Relaxed structures: Ga4Al3Sb7

In Ga4Al3Sb7, every Sb atom was replaced by N or As. Each began in the structure of Ga4Al3Sb7, and the atoms and the lattice relaxed within its symmetry.

Ga4Al3Sb7 (R3m), relaxed in LDA (CP2K):
{"group": "R3m", "cell": {"a": 4.298, "c": 73.619}, "sites": [["Al", "3a", 0, 0, 0.4287], ["Al", "3a", 0, 0, 0.5714], ["Al", "3a", 0, 0, 0.7141], ["Ga", "3a", 0, 0, 0.1431], ["Ga", "3a", 0, 0, 0.2858], ["Ga", "3a", 0, 0, 0.8571], ["Ga", "3a", 0, 0, 0.9998], ["Sb", "3a", 0, 0, 0.0355], ["Sb", "3a", 0, 0, 0.1787], ["Sb", "3a", 0, 0, 0.3214], ["Sb", "3a", 0, 0, 0.4646], ["Sb", "3a", 0, 0, 0.6073], ["Sb", "3a", 0, 0, 0.75], ["Sb", "3a", 0, 0, 0.8928]]}

Ga4Al3N7 (R3m), relaxed in LDA (CP2K):
{"group": "R3m", "cell": {"a": 3.124, "c": 53.56}, "sites": [["Al", "3a", 0, 0, 0.2851], ["Al", "3a", 0, 0, 0.4286], ["Al", "3a", 0, 0, 0.5721], ["Ga", "3a", 0, 0, 0.1426], ["Ga", "3a", 0, 0, 0.7145], ["Ga", "3a", 0, 0, 0.8579], ["Ga", "3a", 0, 0, 0.9992], ["N", "3a", 0, 0, 0.1062], ["N", "3a", 0, 0, 0.25], ["N", "3a", 0, 0, 0.3937], ["N", "3a", 0, 0, 0.5372], ["N", "3a", 0, 0, 0.6783], ["N", "3a", 0, 0, 0.8218], ["N", "3a", 0, 0, 0.9628]]}

Ga4Al3As7 (R3m), relaxed in LDA (CP2K):
{"group": "R3m", "cell": {"a": 3.98, "c": 68.167}, "sites": [["Al", "3a", 0, 0, 0.2858], ["Al", "3a", 0, 0, 0.4287], ["Al", "3a", 0, 0, 0.5714], ["As", "3a", 0, 0, 0.1071], ["As", "3a", 0, 0, 0.25], ["As", "3a", 0, 0, 0.3929], ["As", "3a", 0, 0, 0.5357], ["As", "3a", 0, 0, 0.6786], ["As", "3a", 0, 0, 0.8214], ["As", "3a", 0, 0, 0.9643], ["Ga", "3a", 0, 0, 0.0001], ["Ga", "3a", 0, 0, 0.1429], ["Ga", "3a", 0, 0, 0.7143], ["Ga", "3a", 0, 0, 0.8571]]}
